Relaxed structures: HfTiSe4

In HfTiSe4, one Hf atom in 6 was replaced by Sc, Nb or In. All runs used one cell of 36 atoms, in which the atoms and the lattice relaxed.

HfTiSe4 (P-3m1), relaxed in r2SCAN+D3(BJ):
{"group": "P-3m1", "cell": {"a": 3.656, "c": 24.421}, "sites": [["Hf", "2c", 0, 0, 0.3716], ["Se", "2d", "1/3", "2/3", 0.0611], ["Se", "2d", "1/3", "2/3", 0.3062], ["Se", "2d", "1/3", "2/3", 0.563], ["Se", "2d", "1/3", "2/3", 0.8183], ["Ti", "2c", 0, 0, 0.1214]]}

HfTiSe4 (P-3m1), relaxed in rVV10:
{"group": "P-3m1", "cell": {"a": 3.698, "c": 24.454}, "sites": [["Hf", "2c", 0, 0, 0.3717], ["Se", "2d", "1/3", "2/3", 0.183], ["Se", "2d", "1/3", "2/3", 0.4384], ["Se", "2d", "1/3", "2/3", 0.6949], ["Se", "2d", "1/3", "2/3", 0.9399], ["Ti", "2c", 0, 0, 0.1216]]}

HfTiSe4 (P-3m1), relaxed in HSE06+D3(BJ):
{"group": "P-3m1", "cell": {"a": 3.614, "c": 23.673}, "sites": [["Hf", "2c", 0, 0, 0.3717], ["Se", "2d", "1/3", "2/3", 0.06], ["Se", "2d", "1/3", "2/3", 0.3038], ["Se", "2d", "1/3", "2/3", 0.5604], ["Se", "2d", "1/3", "2/3", 0.8164], ["Ti", "2c", 0, 0, 0.1217]]}

Sc substituting for Hf in HfTiSe4 (P-3m1), 1 in 6, relaxed in r2SCAN+D3(BJ):
{"group": "P31m", "cell": {"a": 6.325, "c": 24.219}, "sites": [["Hf", "1a", 0, 0, 0.3723], ["Hf", "2b", "1/3", "2/3", 0.3723], ["Hf", "2b", "1/3", "2/3", 0.6292], ["Sc", "1a", 0, 0, 0.6294], ["Se", "3c", 0, 0.3333, 0.438], ["Se", "3c", 0, "1/3", 0.1816], ["Se", "3c", 0, 0.3333, 0.9385], ["Se", "3c", 0, 0.3364, 0.6956], ["Se", "3c", 0, 0.664, 0.5633], ["Se", "3c", 0, 0.6666, 0.306], ["Se", "3c", 0, 0.6666, 0.817], ["Se", "3c", 0, 0.6667, 0.0601], ["Ti", "1a", 0, 0, 0.1209], ["Ti", "1a", 0, 0, 0.8774], ["Ti", "2b", "1/3", "2/3", 0.1209], ["Ti", "2b", "1/3", "2/3", 0.8774]]}

Sc substituting for Hf in HfTiSe4 (P-3m1), 1 in 6, relaxed in rVV10:
{"group": "P31m", "cell": {"a": 6.4, "c": 24.336}, "sites": [["Hf", "1a", 0, 0, 0.3724], ["Hf", "2b", "1/3", "2/3", 0.3724], ["Hf", "2b", "1/3", "2/3", 0.6288], ["Sc", "1a", 0, 0, 0.629], ["Se", "3c", 0, "1/3", 0.1828], ["Se", "3c", 0, 0.3333, 0.4392], ["Se", "3c", 0, 0.3333, 0.9394], ["Se", "3c", 0, 0.3357, 0.696], ["Se", "3c", 0, 0.6648, 0.5621], ["Se", "3c", 0, 0.6666, 0.8161], ["Se", "3c", 0, 0.6666, 0.3051], ["Se", "3c", 0, 0.6667, 0.0594], ["Ti", "1a", 0, 0, 0.1213], ["Ti", "1a", 0, 0, 0.8774], ["Ti", "2b", "1/3", "2/3", 0.1213], ["Ti", "2b", "1/3", "2/3", 0.8774]]}

Sc substituting for Hf in HfTiSe4 (P-3m1), 1 in 6, relaxed in HSE06+D3(BJ):
{"group": "P31m", "cell": {"a": 6.236, "c": 23.634}, "sites": [["Hf", "1a", 0, 0, 0.3725], ["Hf", "2b", "1/3", "2/3", 0.3725], ["Hf", "2b", "1/3", "2/3", 0.6287], ["Sc", "1a", 0, 0, 0.6289], ["Se", "3c", 0, 0.3333, 0.9395], ["Se", "3c", 0, 0.3333, 0.1836], ["Se", "3c", 0, 0.3333, 0.4406], ["Se", "3c", 0, 0.3353, 0.6972], ["Se", "3c", 0, 0.6651, 0.5606], ["Se", "3c", 0, 0.6666, 0.8153], ["Se", "3c", 0, 0.6666, 0.3039], ["Se", "3c", 0, 0.6667, 0.0595], ["Ti", "1a", 0, 0, 0.1216], ["Ti", "1a", 0, 0, 0.877], ["Ti", "2b", "1/3", "2/3", 0.1215], ["Ti", "2b", "1/3", "2/3", 0.8771]]}

Nb substituting for Hf in HfTiSe4 (P-3m1), 1 in 6, relaxed in r2SCAN+D3(BJ):
{"group": "P31m", "cell": {"a": 6.285, "c": 24.421}, "sites": [["Hf", "1a", 0, 0, 0.3723], ["Hf", "2b", "1/3", "2/3", 0.3723], ["Hf", "2b", "1/3", "2/3", 0.6284], ["Nb", "1a", 0, 0, 0.6292], ["Se", "3c", 0, 0.3288, 0.6942], ["Se", "3c", 0, 0.3333, 0.4383], ["Se", "3c", 0, "1/3", 0.1821], ["Se", "3c", 0, 0.3334, 0.9383], ["Se", "3c", 0, 0.6666, 0.3066], ["Se", "3c", 0, 0.6667, 0.0607], ["Se", "3c", 0, 0.6668, 0.8169], ["Se", "3c", 0, 0.672, 0.563], ["Ti", "1a", 0, 0, 0.1213], ["Ti", "1a", 0, 0, 0.8778], ["Ti", "2b", "1/3", "2/3", 0.1213], ["Ti", "2b", "1/3", "2/3", 0.8777]]}

Nb substituting for Hf in HfTiSe4 (P-3m1), 1 in 6, relaxed in rVV10:
{"group": "P31m", "cell": {"a": 6.357, "c": 24.539}, "sites": [["Hf", "1a", 0, 0, 0.3725], ["Hf", "2b", "1/3", "2/3", 0.3725], ["Hf", "2b", "1/3", "2/3", 0.628], ["Nb", "1a", 0, 0, 0.6288], ["Se", "3c", 0, 0.3289, 0.6949], ["Se", "3c", 0, 0.3333, 0.4395], ["Se", "3c", 0, 0.3333, 0.1835], ["Se", "3c", 0, 0.3335, 0.9391], ["Se", "3c", 0, 0.6666, 0.3057], ["Se", "3c", 0, 0.6667, 0.06], ["Se", "3c", 0, 0.6668, 0.8157], ["Se", "3c", 0, 0.6718, 0.5616], ["Ti", "1a", 0, 0, 0.1217], ["Ti", "1a", 0, 0, 0.8776], ["Ti", "2b", "1/3", "2/3", 0.1217], ["Ti", "2b", "1/3", "2/3", 0.8775]]}

In substituting for Hf in HfTiSe4 (P-3m1), 1 in 6, relaxed in r2SCAN+D3(BJ):
{"group": "P31m", "cell": {"a": 6.335, "c": 24.36}, "sites": [["Hf", "1a", 0, 0, 0.3708], ["Hf", "2b", "1/3", "2/3", 0.3708], ["Hf", "2b", "1/3", "2/3", 0.6289], ["In", "1a", 0, 0, 0.6295], ["Se", "3c", 0, 0.3333, 0.9397], ["Se", "3c", 0, 0.3333, 0.1813], ["Se", "3c", 0, 0.3333, 0.4361], ["Se", "3c", 0, 0.3464, 0.6965], ["Se", "3c", 0, 0.6549, 0.562], ["Se", "3c", 0, 0.6665, 0.819], ["Se", "3c", 0, 0.6666, 0.3049], ["Se", "3c", 0, "2/3", 0.0607], ["Ti", "1a", 0, 0, 0.1211], ["Ti", "1a", 0, 0, 0.8789], ["Ti", "2b", "1/3", "2/3", 0.1211], ["Ti", "2b", "1/3", "2/3", 0.879]]}

In substituting for Hf in HfTiSe4 (P-3m1), 1 in 6, relaxed in rVV10:
{"group": "P31m", "cell": {"a": 6.417, "c": 24.436}, "sites": [["Hf", "1a", 0, 0, 0.371], ["Hf", "2b", "1/3", "2/3", 0.371], ["Hf", "2b", "1/3", "2/3", 0.6283], ["In", "1a", 0, 0, 0.6299], ["Se", "3c", 0, 0.3332, 0.9404], ["Se", "3c", 0, 0.3333, 0.1825], ["Se", "3c", 0, 0.3334, 0.4373], ["Se", "3c", 0, 0.3499, 0.6975], ["Se", "3c", 0, 0.6534, 0.5604], ["Se", "3c", 0, 0.6664, 0.8179], ["Se", "3c", 0, 0.6667, 0.3041], ["Se", "3c", 0, 0.6667, 0.0599], ["Ti", "1a", 0, 0, 0.1213], ["Ti", "1a", 0, 0, 0.8787], ["Ti", "2b", "1/3", "2/3", 0.1213], ["Ti", "2b", "1/3", "2/3", 0.8788]]}

In substituting for Hf in HfTiSe4 (P-3m1), 1 in 6, relaxed in HSE06+D3(BJ):
{"group": "P31m", "cell": {"a": 6.243, "c": 23.775}, "sites": [["Hf", "1a", 0, 0, 0.3709], ["Hf", "2b", "1/3", "2/3", 0.3709], ["Hf", "2b", "1/3", "2/3", 0.6286], ["In", "1a", 0, 0, 0.6283], ["Se", "3c", 0, 0.3331, 0.9408], ["Se", "3c", 0, 0.3334, 0.4386], ["Se", "3c", 0, 0.3334, 0.1834], ["Se", "3c", 0, 0.345, 0.6982], ["Se", "3c", 0, 0.6545, 0.559], ["Se", "3c", 0, 0.6663, 0.8173], ["Se", "3c", 0, 0.6666, 0.3029], ["Se", "3c", 0, 0.6667, 0.0601], ["Ti", "1a", 0, 0, 0.1217], ["Ti", "1a", 0, 0, 0.8784], ["Ti", "2b", "1/3", "2/3", 0.1217], ["Ti", "2b", "1/3", "2/3", 0.8789]]}
